Relaxed structures: Hf3NbTi2C6

One point defect at a time was put into Hf3NbTi2C6: Ti vacancy; Hf-on-Ti antisite; Nb-on-Hf antisite (site 1 of 2). The perfect cell has 24 atoms. Its lattice was held, and the atoms relaxed.

Hf3NbTi2C6 (C2/m), relaxed in r2SCAN:
{"group": "C2/m", "cell": {"a": 16.583, "b": 3.195, "c": 5.525, "beta": 109.46}, "sites": [["C", "4i", 0.0832, 0.5, 0.4243], ["C", "4i", 0.0849, 0, 0.9096], ["C", "4i", 0.2485, 0, 0.76], ["Hf", "2b", 0, 0.5, 0], ["Hf", "4i", 0.1672, 0, 0.3329], ["Nb", "2c", 0, 0, 0.5], ["Ti", "4i", 0.1682, 0.5, 0.8358]]}

Hf3NbTi2C6 (C2/m), relaxed in PBEsol:
{"group": "C2/m", "cell": {"a": 16.461, "b": 3.171, "c": 5.486, "beta": 109.47}, "sites": [["C", "4i", 0.0833, 0.5, 0.425], ["C", "4i", 0.0852, 0, 0.9093], ["C", "4i", 0.2483, 0, 0.7606], ["Hf", "2b", 0, 0.5, 0], ["Hf", "4i", 0.1673, 0, 0.333], ["Nb", "2c", 0, 0, 0.5], ["Ti", "4i", 0.1681, 0.5, 0.8353]]}

A neutral Ti vacancy in Hf3NbTi2C6 (C2/m), 24-atom cell, relaxed in r2SCAN:
23
Lattice="-1.8144 -3.195 5.2191 -1.8144 3.195 5.2191 -6.4769 1.5975 -5.1774" pbc="T T T"
Nb -7.361 1.62 -2.534
C -3.677 1.523 -1.235
Ti -5.189 0.003 -0.839
C -6.792 1.535 -0.449
Hf -8.255 3.191 0.038
C -1.575 -0.008 0.482
Ti -3.109 1.62 0.845
C -4.581 0.002 1.271
Hf -6.113 -1.601 1.756
Hf -6.111 1.6 1.754
C -7.733 0 2.178
C -7.659 3.195 2.251
Nb -9.15 1.575 2.704
C -2.427 -1.59 3.007
C -2.399 1.592 3.026
Hf -4.041 0.002 3.511
Hf -3.954 3.191 3.503
C -5.488 1.672 3.983
C -8.603 1.659 4.768
Hf -1.849 -1.592 5.21
C -3.424 0.005 5.682
Ti -4.907 1.574 6.078
C -6.324 -0.001 6.574

A neutral Ti vacancy in Hf3NbTi2C6 (C2/m), 24-atom cell, relaxed in PBEsol:
23
Lattice="-1.8015 -3.1714 5.1815 -1.8015 3.1714 5.1815 -6.4288 1.5857 -5.1393" pbc="T T T"
Nb -7.308 1.603 -2.524
C -3.666 1.521 -1.22
Ti -5.161 0.002 -0.833
C -6.723 1.529 -0.447
Hf -8.195 3.168 0.036
C -1.566 -0.006 0.476
Ti -3.08 1.6 0.852
C -4.537 0.001 1.263
Hf -6.07 -1.588 1.746
Hf -6.069 1.588 1.745
C -7.668 -0.001 2.177
C -7.606 3.172 2.237
Nb -9.094 1.57 2.667
C -2.412 -1.581 2.984
C -2.393 1.582 2.996
Hf -4.006 0.002 3.485
Hf -3.929 3.167 3.478
C -5.464 1.651 3.963
C -8.52 1.642 4.736
Hf -1.833 -1.58 5.172
C -3.391 0.004 5.649
Ti -4.871 1.57 6.04
C -6.278 0 6.511

A neutral Hf-on-Ti antisite in Hf3NbTi2C6 (C2/m), 24-atom cell, relaxed in r2SCAN:
24
Lattice="-1.8144 -3.195 5.2191 -1.8144 3.195 5.2191 -6.4769 1.5975 -5.1774" pbc="T T T"
C -3.704 1.569 -1.239
Ti -5.2 0 -0.829
C -6.748 1.573 -0.43
C -1.575 -0.003 0.485
Ti -3.077 1.589 0.88
C -4.553 0 1.275
Hf -6.122 -1.598 1.767
Hf -6.122 1.598 1.767
C -7.694 0 2.213
C -7.686 3.195 2.247
Nb -0.916 -0.007 2.602
C -2.423 -1.595 3.005
C -2.423 1.595 3.009
Hf -3.97 0 3.49
Hf -3.971 3.195 3.498
C -5.519 1.626 3.979
Hf -7.023 0 4.388
C -8.563 1.622 4.789
Hf -1.826 -1.597 5.216
Hf -1.827 1.597 5.222
C -3.39 0.003 5.699
Ti -4.893 1.605 6.098
C -6.358 0 6.535
Nb -2.734 0.007 7.819

A neutral Hf-on-Ti antisite in Hf3NbTi2C6 (C2/m), 24-atom cell, relaxed in PBEsol:
24
Lattice="-1.8015 -3.1714 5.1815 -1.8015 3.1714 5.1815 -6.4288 1.5857 -5.1393" pbc="T T T"
C -3.678 1.555 -1.227
Ti -5.164 0 -0.825
C -6.696 1.559 -0.428
C -1.568 -0.003 0.483
Ti -3.053 1.578 0.875
C -4.516 0 1.263
Hf -6.076 -1.586 1.755
Hf -6.076 1.586 1.755
C -7.638 0 2.199
C -7.628 3.172 2.235
Nb -0.909 -0.006 2.584
C -2.406 -1.583 2.98
C -2.405 1.583 2.984
Hf -3.942 0.001 3.465
Hf -3.94 3.171 3.474
C -5.48 1.616 3.954
Hf -6.973 0 4.356
C -8.498 1.613 4.753
Hf -1.816 -1.585 5.177
Hf -1.814 1.585 5.185
C -3.37 0.002 5.659
Ti -4.856 1.593 6.056
C -6.306 0 6.487
Nb -2.713 0.006 7.763

A neutral Nb-on-Hf antisite (site 1 of 2) in Hf3NbTi2C6 (C2/m), 24-atom cell, relaxed in r2SCAN:
24
Lattice="-1.8144 -3.195 5.2191 -1.8144 3.195 5.2191 -6.4769 1.5975 -5.1774" pbc="T T T"
C -3.715 1.618 -1.237
Ti -5.194 -0.001 -0.826
C -6.721 1.596 -0.437
C -1.577 0 0.479
Ti -3.086 1.6 0.872
C -4.548 0 1.3
Hf -6.121 -1.594 1.767
Hf -6.12 1.595 1.77
C -7.681 0.001 2.25
C -7.682 3.194 2.251
Nb -0.915 -0.002 2.611
C -2.445 -1.582 3.015
C -2.445 1.582 3.015
Nb -3.974 0 3.498
Hf -3.983 3.195 3.496
C -5.53 1.577 3.982
Ti -7.012 0.001 4.387
C -8.532 1.599 4.78
Hf -1.817 -1.597 5.216
Hf -1.813 1.596 5.217
C -3.397 0 5.669
Ti -4.899 1.596 6.092
C -6.367 0 6.493
Nb -2.74 0 7.824

A neutral Nb-on-Hf antisite (site 1 of 2) in Hf3NbTi2C6 (C2/m), 24-atom cell, relaxed in PBEsol:
24
Lattice="-1.8015 -3.1714 5.1815 -1.8015 3.1714 5.1815 -6.4288 1.5857 -5.1393" pbc="T T T"
C -3.69 1.607 -1.225
Ti -5.156 -0.001 -0.821
C -6.666 1.584 -0.435
C -1.57 0 0.477
Ti -3.061 1.588 0.869
C -4.511 0 1.289
Hf -6.074 -1.582 1.755
Hf -6.074 1.583 1.757
C -7.625 0.002 2.239
C -7.626 3.17 2.239
Nb -0.907 -0.002 2.592
C -2.428 -1.569 2.99
C -2.428 1.569 2.99
Nb -3.95 0 3.473
Hf -3.955 3.171 3.471
C -5.492 1.565 3.957
Ti -6.964 0.001 4.354
C -8.465 1.587 4.744
Hf -1.804 -1.585 5.178
Hf -1.801 1.584 5.179
C -3.377 0 5.63
Ti -4.862 1.584 6.051
C -6.317 0 6.444
Nb -2.72 0 7.767
